Relaxed structures: Nb

Films of Nb with (110) faces were cut to different thicknesses. Each has the bulk's composition, and bare surfaces. The in-plane lattice was held at the bulk's, and all atoms relaxed.

The (110) surface of Nb (Im-3m), 18.7 Å film, relaxed in PBE (GPAW):
8
Lattice="2.8603 0 0 -0.9534 2.6967 0 0 0 29.3699" pbc="T T F"
Nb 0.953 1.348 6.61
Nb 0 0 8.842
Nb 0.953 1.348 11.187
Nb 0 0 13.519
Nb 0.953 1.348 15.851
Nb 0 0 18.183
Nb 0.953 1.348 20.528
Nb 0 0 22.76
